Computed properties of Al4GaSb3Se3 (Pmm2)

Al4GaSb3Se3 was derived from Al5Sb3Se3 (Pmm2) by replacing 20% of the Al by Ga in an ordered pattern.

Method
Structure relaxed by r2SCAN in the program VASP. Also run on that structure: the hybrid HSE06 (VASP). Relaxed separately: PBEsol (VASP).

Computing times, on virtual CPUs of a shared AMD EPYC server
Method | k-points | One run
r2SCAN (VASP) | 6×2×4 | 3 min on 2 CPUs
PBEsol (VASP) | 6×2×4 | 2.6 min on 1 CPU
MS2 (VASP) | 6×2×4 | 8 min on 1 CPU
MS0 (VASP) | 6×2×4 | 5.5 min on 1 CPU
HSE12s (VASP) | 3×1×2 | 3.2 min on 2 CPUs
HSE06 (VASP) | 3×1×2 | 2.4 min on 2 CPUs
One run is the wall time to compute the 11-atom cell from scratch, at fixed geometry with those k-points, plus any analysis of its bands, orbitals and charges, which differs between methods.

Spin-orbit coupling is left out of the properties listed below, though the crystal holds Sb.

Properties
Property | r2SCAN | HSE06 | PBEsol
Band gap (eV) | 0.89 | 1.26 | 0.47
Formation energy (eV/atom) | −0.550 | n/a | −0.384
Volume per atom (Å³) | 28.28 | n/a | 27.92
Harmonic-mean electron mass (m_e) | 0.219 | n/a | n/a
Harmonic-mean hole mass (m_e) | 0.24 | n/a | 0.21

In r2SCAN the gap is indirect; the valence edge is mainly Sb p.

Stability
At 0 K, the machine-learned potential PET-OMat-S finds no imaginary vibration in a supercell of 44 atoms. Its r2SCAN energy of mixing from Al5Sb3Se3 and Ga5Sb3Se3 in the Pmm2 structure is −25 meV/atom.

Structure
{"space_group": "Pmm2 (No. 25)", "abc_angstrom": [4.163, 12.441, 6.007], "angles": [90, 90, 90], "sites": [["Ga", "1a", 0, 0, 0.0004], ["Al", "2g", 0, 0.3488, 0.0474], ["Al", "2h", 0.5, 0.1804, 0.5039], ["Se", "1b", 0, 0.5, 0.8207], ["Se", "2h", 0.5, 0.3435, 0.2825], ["Sb", "1c", 0.5, 0, 0.2648], ["Sb", "2g", 0, 0.1809, 0.7708]]}

Ga has 4 Sb at 2.62 to 2.64 Å.